Relaxed structures: CrMo2O8

In CrMo2O8, every Cr atom was replaced by V or Nb. Each began in the structure of CrMo2O8, and the atoms and the lattice relaxed within its symmetry.

VMo2O8 (P-3m1), spin-polarized, relaxed in rev-vdW-DF2 (VASP):
{"group": "P-3m1", "cell": {"a": 5.603, "c": 6.015}, "sites": [["Mo", "2d", "1/3", "2/3", 0.2848], ["O", "2d", "1/3", "2/3", 0.5709], ["O", "6i", 0.1595, 0.319, 0.1812], ["V", "1a", 0, 0, 0]]}

NbMo2O8 (P-3m1), unstable to distortion according to a learned potential, relaxed in rev-vdW-DF2 (VASP):
{"group": "P-3m1", "cell": {"a": 5.768, "c": 6.042}, "sites": [["Mo", "2d", "1/3", "2/3", 0.2944], ["Nb", "1a", 0, 0, 0], ["O", "2d", "1/3", "2/3", 0.5789], ["O", "6i", 0.1637, 0.3275, 0.1873]]}

NbMo2O8 (P-3m1), held on the lattice of CrMo2O8, relaxed in r2SCAN+rVV10 (VASP):
{"group": "P-3m1", "cell": {"a": 5.57, "c": 5.783}, "sites": [["Mo", "2d", "1/3", "2/3", 0.3198], ["Nb", "1a", 0, 0, 0], ["O", "2d", "1/3", "2/3", 0.6168], ["O", "6i", 0.162, 0.324, 0.2028]]}

NbMo2O8 (P-3m1), held on the lattice of CrMo2O8, relaxed in rev-vdW-DF2 (VASP):
{"group": "P-3m1", "cell": {"a": 5.581, "c": 5.945}, "sites": [["Mo", "2d", "1/3", "2/3", 0.3151], ["Nb", "1a", 0, 0, 0], ["O", "2d", "1/3", "2/3", 0.6055], ["O", "6i", 0.1621, 0.3242, 0.1985]]}
